Relaxed structures: Ga7P2As3Sb2

In Ga7P2As3Sb2, every As atom was replaced by N or Bi. Each began in the structure of Ga7P2As3Sb2, and the atoms and the lattice relaxed within its symmetry.

Ga7P2N3Sb2 (R3m), relaxed in PBEsol:
{"group": "R3m", "cell": {"a": 3.619, "c": 66.561}, "sites": [["Ga", "3a", 0, 0, 0.1352], ["Ga", "3a", 0, 0, 0.2957], ["Ga", "3a", 0, 0, 0.4317], ["Ga", "3a", 0, 0, 0.5661], ["Ga", "3a", 0, 0, 0.7283], ["Ga", "3a", 0, 0, 0.8507], ["Ga", "3a", 0, 0, 0.9978], ["N", "3a", 0, 0, 0.3248], ["N", "3a", 0, 0, 0.4608], ["N", "3a", 0, 0, 0.7571], ["P", "3a", 0, 0, 0.1707], ["P", "3a", 0, 0, 0.8861], ["Sb", "3a", 0, 0, 0.0389], ["Sb", "3a", 0, 0, 0.606]]}

Ga7P2Bi3Sb2 (R3m), relaxed in PBEsol:
{"group": "R3m", "cell": {"a": 4.251, "c": 73.264}, "sites": [["Bi", "3a", 0, 0, 0.3181], ["Bi", "3a", 0, 0, 0.4694], ["Bi", "3a", 0, 0, 0.7515], ["Ga", "3a", 0, 0, 0.1508], ["Ga", "3a", 0, 0, 0.2808], ["Ga", "3a", 0, 0, 0.4326], ["Ga", "3a", 0, 0, 0.5654], ["Ga", "3a", 0, 0, 0.7142], ["Ga", "3a", 0, 0, 0.8582], ["Ga", "3a", 0, 0, 0.9989], ["P", "3a", 0, 0, 0.1828], ["P", "3a", 0, 0, 0.8905], ["Sb", "3a", 0, 0, 0.035], ["Sb", "3a", 0, 0, 0.6018]]}
